MgAgSb (P63mc)

This crystal was modelled from CaAgSb (P63mc) by replacing Ca by Mg.

Method
r2SCAN: meta-GGA DFT (VASP), gave the structure
PBEsol: plane-wave DFT (VASP), relaxed for itself
PET-OMAD-S: machine-learned potential, relaxed for itself

Computing times, on virtual CPUs of a shared Intel Xeon server
Method | k-points | One run
r2SCAN (VASP) | 10×10×5 | not given
r2SCAN (GPAW) | 10×10×5 | 1.8 min on 6 CPUs
PBEsol (VASP) | 10×10×5 | not given
LAK (VASP) | 10×10×5 | not given
MGGAC (VASP) | 10×10×5 | not given
HSE06 (VASP) | 10×10×6 | not given
PET-OMAD-S | n/a | under 1 s on 1 CPU
One run is the wall time to compute the 6-atom cell from scratch, at fixed geometry with those k-points, plus any analysis of its bands, orbitals and charges, which differs between methods. HSE06 (VASP) takes its exact exchange from every second k-point along each axis.

A machine-learned potential finds that this structure, once disturbed, distorts and gains at least 28 meV per atom. The density of states is a broadened average over interpolated bands, and can be 20% or more from the value at the Fermi level itself.

Structure
{"space_group": "P63mc (No. 186)", "abc_angstrom": [4.538, 4.538, 7.615], "angles": [90, 90, 120], "sites": [["Mg", "2a", 0, 0, 0.0108], ["Ag", "2b", 0.3333, 0.6667, 0.1674], ["Sb", "2b", 0.6667, 0.3333, 0.3013]]}

Properties
Formation energy (eV/atom): r2SCAN gives −0.220, PBEsol gives −0.211, PET-OMAD-S gives −0.211
Volume per atom (Å³): r2SCAN gives 22.64, PBEsol gives 22.16, PET-OMAD-S gives 22.15
Bulk modulus (GPa): PBEsol gives 66, PET-OMAD-S gives 65
Density of states at E_F (states/eV per atom): r2SCAN gives 0.11, PBEsol gives 0.16
Shear modulus (GPa): PBEsol gives 15, PET-OMAD-S gives 7
Debye temperature from elasticity (K): PBEsol gives 182, PET-OMAD-S gives 128

It has no band gap in r2SCAN, and the states at the Fermi level are mainly Sb p and Ag d. It has none in HSE06 either.

Experiment
A sample of this composition has been made, with a cell that fits I-4c2 (Kirkham et al., 2012).

Stability
At 0 K, PBEsol finds no imaginary vibration at the zone centre, though PET-OMAD-S finds it unstable, with imaginary vibration in a supercell of 48 atoms (down to 37i cm⁻¹).